Relaxed structures: CdZn2Se3

Hydrostatic pressure was applied to CdZn2Se3. The atoms and the lattice relaxed at each pressure.

CdZn2Se3 (Imm2), relaxed in LDA (VASP):
{"group": "Imm2", "cell": {"a": 4.03, "b": 12.141, "c": 5.749}, "sites": [["Cd", "2b", 0, 0.5, 0.9964], ["Se", "2a", 0, 0, 0.7804], ["Se", "4d", 0, 0.3243, 0.7361], ["Zn", "4d", 0, 0.1693, 0.0005]]}

CdZn2Se3 (Imm2), relaxed in vdW-DF-C09 (SIESTA):
{"group": "Imm2", "cell": {"a": 4.105, "b": 12.36, "c": 5.85}, "sites": [["Cd", "2b", 0, 0.5, 0.9967], ["Se", "2a", 0, 0, 0.7783], ["Se", "4d", 0, 0.325, 0.7371], ["Zn", "4d", 0, 0.1693, 0.0004]]}

CdZn2Se3 (Imm2), at 1 GPa, relaxed in r2SCAN (our DFT code):
{"group": "Imm2", "cell": {"a": 4.071, "b": 12.273, "c": 5.814}, "sites": [["Cd", "2b", 0, 0.5, 0.0037], ["Se", "2a", 0, 0, 0.2189], ["Se", "4d", 0, 0.3241, 0.264], ["Zn", "4d", 0, 0.1694, 0.9997]]}

CdZn2Se3 (Imm2), at 1 GPa, relaxed in PBEsol (our DFT code):
{"group": "Imm2", "cell": {"a": 4.046, "b": 12.191, "c": 5.774}, "sites": [["Cd", "2b", 0, 0.5, 0.9963], ["Se", "2a", 0, 0, 0.7801], ["Se", "4d", 0, 0.3244, 0.7363], ["Zn", "4d", 0, 0.1693, 0.0005]]}

CdZn2Se3 (Imm2), at 1 GPa, relaxed in LDA (VASP):
{"group": "Imm2", "cell": {"a": 4.009, "b": 12.083, "c": 5.723}, "sites": [["Cd", "2b", 0, 0.5, 0.9959], ["Se", "2a", 0, 0, 0.7806], ["Se", "4d", 0, 0.3242, 0.7361], ["Zn", "4d", 0, 0.1693, 0.0006]]}

CdZn2Se3 (Imm2), at 1 GPa, relaxed in vdW-DF-C09 (SIESTA):
{"group": "Imm2", "cell": {"a": 4.083, "b": 12.29, "c": 5.817}, "sites": [["Cd", "2b", 0, 0.5, 0.9973], ["Se", "2a", 0, 0, 0.7791], ["Se", "4d", 0, 0.3253, 0.7366], ["Zn", "4d", 0, 0.1698, 0.0002]]}

CdZn2Se3 (Imm2), at 2 GPa, relaxed in r2SCAN (our DFT code):
{"group": "Imm2", "cell": {"a": 4.049, "b": 12.213, "c": 5.787}, "sites": [["Cd", "2b", 0, 0.5, 0.0041], ["Se", "2a", 0, 0, 0.2187], ["Se", "4d", 0, 0.324, 0.264], ["Zn", "4d", 0, 0.1694, 0.9996]]}

CdZn2Se3 (Imm2), at 2 GPa, relaxed in PBEsol (our DFT code):
{"group": "Imm2", "cell": {"a": 4.024, "b": 12.131, "c": 5.747}, "sites": [["Cd", "2b", 0, 0.5, 0.9959], ["Se", "2a", 0, 0, 0.7803], ["Se", "4d", 0, 0.3243, 0.7363], ["Zn", "4d", 0, 0.1693, 0.0006]]}

CdZn2Se3 (Imm2), at 2 GPa, relaxed in LDA (VASP):
{"group": "Imm2", "cell": {"a": 3.99, "b": 12.029, "c": 5.698}, "sites": [["Cd", "2b", 0, 0.5, 0.0045], ["Se", "2a", 0, 0, 0.2192], ["Se", "4d", 0, 0.324, 0.2639], ["Zn", "4d", 0, 0.1693, 0.9992]]}

CdZn2Se3 (Imm2), at 2 GPa, relaxed in vdW-DF-C09 (SIESTA):
{"group": "Imm2", "cell": {"a": 4.058, "b": 12.237, "c": 5.795}, "sites": [["Cd", "2b", 0, 0.5, 0.9975], ["Se", "2a", 0, 0, 0.7795], ["Se", "4d", 0, 0.3253, 0.7366], ["Zn", "4d", 0, 0.17, 0.9999]]}

CdZn2Se3 (Imm2), at 4 GPa, relaxed in r2SCAN (our DFT code):
{"group": "Imm2", "cell": {"a": 4.009, "b": 12.103, "c": 5.738}, "sites": [["Cd", "2b", 0, 0.5, 0.9951], ["Se", "2a", 0, 0, 0.7816], ["Se", "4d", 0, 0.3238, 0.736], ["Zn", "4d", 0, 0.1693, 0.0007]]}

CdZn2Se3 (Imm2), at 4 GPa, relaxed in PBEsol (our DFT code):
{"group": "Imm2", "cell": {"a": 3.985, "b": 12.022, "c": 5.698}, "sites": [["Cd", "2b", 0, 0.5, 0.0049], ["Se", "2a", 0, 0, 0.2194], ["Se", "4d", 0, 0.3241, 0.2637], ["Zn", "4d", 0, 0.1693, 0.9991]]}

CdZn2Se3 (Imm2), at 4 GPa, relaxed in LDA (VASP):
{"group": "Imm2", "cell": {"a": 3.954, "b": 11.93, "c": 5.654}, "sites": [["Cd", "2b", 0, 0.5, 0.0053], ["Se", "2a", 0, 0, 0.2189], ["Se", "4d", 0, 0.3238, 0.2639], ["Zn", "4d", 0, 0.1692, 0.999]]}

CdZn2Se3 (Imm2), at 4 GPa, relaxed in vdW-DF-C09 (SIESTA):
{"group": "Imm2", "cell": {"a": 4.022, "b": 12.122, "c": 5.752}, "sites": [["Cd", "2b", 0, 0.5, 0.9957], ["Se", "2a", 0, 0, 0.779], ["Se", "4d", 0, 0.3249, 0.7369], ["Zn", "4d", 0, 0.1694, 0.0008]]}
